VCoNiSi6 (I4mm)

VCoNiSi6 was derived from RuCoNiSi6 (I4mm; itself made from CoSi2 by substitution) by replacing Ru by V.

Method
VASP relaxed the cell in PBEsol, with PBE PAW potentials (Si, V_sv, Co, Ni), a 500 eV cutoff, Gaussian smearing of 0.1 eV. A copy was also relaxed with the machine-learned potential SevenNet-l3i5.

Computing times, on virtual CPUs of a shared server
Method | k-points | One run
PBEsol (VASP) | 9×9×9 | 2.5 min on 1 CPU
SevenNet-l3i5 | n/a | under 1 s on 1 CPU
One run is the wall time to compute the 9-atom cell from scratch, at fixed geometry with those k-points, plus any analysis of its bands, orbitals and charges, which differs between methods.

The density of states is a broadened average over interpolated bands, and can be 20% or more from the value at the Fermi level itself. The properties listed below are for a state with no moment on Co or Ni.

Properties
Method | Formation energy (eV/atom) | Volume per atom (Å³) | Bulk modulus (GPa) | Density of states at E_F (states/eV per atom)
PBEsol | −0.415 | 13.40 | n/a | 0.30
SevenNet-l3i5 | −0.379 | 13.82 | 167 | n/a

It has no band gap in PBEsol.

Stability
At 0 K, SevenNet-l3i5 finds it unstable, with imaginary vibration in a supercell of 36 atoms (down to 79i cm⁻¹).

Structure
data_VCoNiSi6
_symmetry_space_group_name_H-M 'I4mm'
_symmetry_Int_Tables_number 107
_cell_length_a 3.602
_cell_length_b 3.602
_cell_length_c 18.587
_cell_angle_alpha 90
_cell_angle_beta 90
_cell_angle_gamma 90
loop_
_atom_site_label
_atom_site_fract_x
_atom_site_fract_y
_atom_site_fract_z
Si1 0 0.5 0.2368
Si2 0 0.5 0.0854
Si3 0 0.5 0.428
Co1 0 0 0.6591
Ni1 0 0 0.0071
V1 0 0 0.3335